Relaxed structures: FeCo3Pd2

Films of FeCo3Pd2 were cut with (10-10) or (11-20) faces. Each has the bulk's composition, and bare surfaces. The in-plane lattice was held at the bulk's, and all atoms relaxed.

The (10-10) surface of FeCo3Pd2 (P-3m1), 9.1 Å film, spin-polarized, relaxed in PBEsol:
24
Lattice="2.6111 0 0 0 12.3794 0 0 0 21.3003" pbc="T T F"
Pd 0 8.089 6.464
Co 0 1.576 7.053
Fe 1.306 12.08 7.431
Co 1.306 6.098 7.473
Pd 0 3.969 7.811
Co 0 10.247 8.073
Pd 1.306 8.217 8.784
Co 1.306 1.909 8.985
Co 0 6.127 9.541
Fe 0 12.358 9.54
Pd 1.306 4.066 10.201
Co 1.306 10.432 10.155
Co 0 1.947 11.145
Pd 0 8.313 11.099
Fe 1.306 0.022 11.761
Co 1.306 6.252 11.759
Co 0 10.47 12.315
Pd 0 4.162 12.516
Co 1.306 2.133 13.227
Pd 1.306 8.411 13.489
Co 0 6.281 13.827
Fe 0 0.299 13.87
Co 1.306 10.803 14.248
Pd 1.306 4.29 14.836

The (10-10) surface of FeCo3Pd2 (P-3m1), 9.1 Å film, spin-polarized, relaxed in r2SCAN:
24
Lattice="2.6638 0 0 0 12.3537 0 0 0 21.3003" pbc="T T F"
Pd 0 7.863 6.312
Co 0 1.472 7.191
Co 1.332 5.923 7.409
Fe 1.332 11.931 7.495
Pd 0 3.831 7.943
Co 0 10.044 7.905
Pd 1.332 8.069 8.658
Co 1.332 1.803 9.163
Co 0 6.042 9.551
Fe 0 12.254 9.591
Co 1.332 10.334 9.94
Pd 1.332 4.036 10.325
Pd 0 8.318 10.975
Co 0 2.02 11.361
Fe 1.332 0.1 11.709
Co 1.332 6.311 11.749
Co 0 10.551 12.137
Pd 0 4.285 12.642
Co 1.332 2.31 13.396
Pd 1.332 8.523 13.357
Fe 0 0.423 13.805
Co 0 6.43 13.892
Co 1.332 10.882 14.109
Pd 1.332 4.491 14.989

The (11-20) surface of FeCo3Pd2 (P-3m1), 7.8 Å film, spin-polarized, relaxed in PBEsol:
36
Lattice="12.3794 0 0 0 4.5226 0 0 0 19.5348" pbc="T T F"
Pd 4.082 0.762 6.375
Pd 8.298 3.761 6.375
Fe 0 2.261 6.713
Co 6.19 2.261 6.797
Co 10.454 0.673 6.85
Co 1.925 3.849 6.85
Pd 8.313 1.509 7.712
Pd 4.066 3.014 7.712
Co 6.19 0 7.774
Co 1.957 1.541 7.803
Co 10.422 2.981 7.803
Fe 0 0 7.898
Pd 4.092 0.749 9.071
Pd 8.287 3.774 9.071
Co 10.437 0.775 9.196
Fe 0 2.261 9.153
Co 6.19 2.261 9.159
Co 1.942 3.747 9.196
Co 1.942 1.486 10.339
Co 10.437 3.037 10.339
Fe 0 0 10.382
Co 6.19 0 10.376
Pd 8.287 1.513 10.464
Pd 4.092 3.01 10.464
Fe 0 2.261 11.636
Co 10.422 0.72 11.732
Co 1.957 3.803 11.732
Pd 4.066 0.753 11.822
Co 6.19 2.261 11.761
Pd 8.313 3.77 11.822
Co 6.19 0 12.737
Co 1.925 1.588 12.684
Co 10.454 2.935 12.684
Fe 0 0 12.821
Pd 8.298 1.5 13.16
Pd 4.082 3.023 13.16

The (11-20) surface of FeCo3Pd2 (P-3m1), 7.8 Å film, spin-polarized, relaxed in r2SCAN:
36
Lattice="12.3537 0 0 0 4.6138 0 0 0 19.5348" pbc="T T F"
Pd 4.077 0.758 6.335
Pd 8.277 3.856 6.335
Fe 0 2.307 6.504
Co 10.422 0.717 6.781
Co 6.177 2.307 6.764
Co 1.932 3.897 6.781
Co 1.9 1.55 7.705
Pd 8.303 1.559 7.711
Pd 4.05 3.054 7.711
Co 10.454 3.064 7.705
Fe 0 0 7.825
Co 6.177 0 7.79
Pd 4.033 0.755 9.06
Fe 0 2.307 9.094
Pd 8.321 3.859 9.06
Co 10.467 0.791 9.169
Co 6.177 2.307 9.209
Co 1.886 3.823 9.169
Co 6.177 0 10.326
Fe 0 0 10.441
Co 1.886 1.516 10.365
Co 10.467 3.098 10.365
Pd 8.321 1.552 10.475
Pd 4.033 3.062 10.475
Fe 0 2.307 11.709
Co 6.177 2.307 11.744
Pd 4.05 0.748 11.824
Co 10.454 0.757 11.83
Co 1.9 3.857 11.83
Pd 8.303 3.866 11.824
Co 6.177 0 12.771
Co 1.932 1.59 12.754
Co 10.422 3.024 12.754
Fe 0 0 13.031
Pd 8.277 1.549 13.2
Pd 4.077 3.065 13.2
